Relaxed structures: LiF

Biaxial strain was applied to LiF in the (11-20) plane. Positive strain is tensile. The atoms and the rest of the lattice relaxed, so that the only stress is the imposed one.

LiF (P63mc), -2% biaxial strain in the (11-20) plane, relaxed in PBEsol (VASP):
{"group": "Cmc2_1", "cell": {"a": 3.172, "b": 5.258, "c": 4.705}, "sites": [["F", "4a", 0, 0.329, 0.0111], ["Li", "4a", 0, 0.3307, 0.6139]]}

LiF (P63mc), -1% biaxial strain in the (11-20) plane, relaxed in PBEsol (VASP):
{"group": "Cmc2_1", "cell": {"a": 3.133, "b": 5.312, "c": 4.753}, "sites": [["F", "4a", 0, 0.3313, 0.0093], ["Li", "4a", 0, 0.3321, 0.6157]]}

LiF (P63mc), +1% biaxial strain in the (11-20) plane, relaxed in PBEsol (VASP):
{"group": "Cmc2_1", "cell": {"a": 3.066, "b": 5.419, "c": 4.849}, "sites": [["F", "4a", 0, 0.3351, 0.5064], ["Li", "4a", 0, 0.3345, 0.1186]]}

LiF (P63mc), +2% biaxial strain in the (11-20) plane, relaxed in PBEsol (VASP):
{"group": "Cmc2_1", "cell": {"a": 3.038, "b": 5.473, "c": 4.897}, "sites": [["F", "4a", 0, 0.3367, 0.5052], ["Li", "4a", 0, 0.3355, 0.1198]]}

LiF (P63mc), +2% biaxial strain in the (11-20) plane, other dimensions held, relaxed in PBEsol (VASP):
{"group": "Cmc2_1", "cell": {"a": 3.098, "b": 5.473, "c": 4.897}, "sites": [["F", "4a", 0, 0.3351, 0.5062], ["Li", "4a", 0, 0.3343, 0.1188]]}
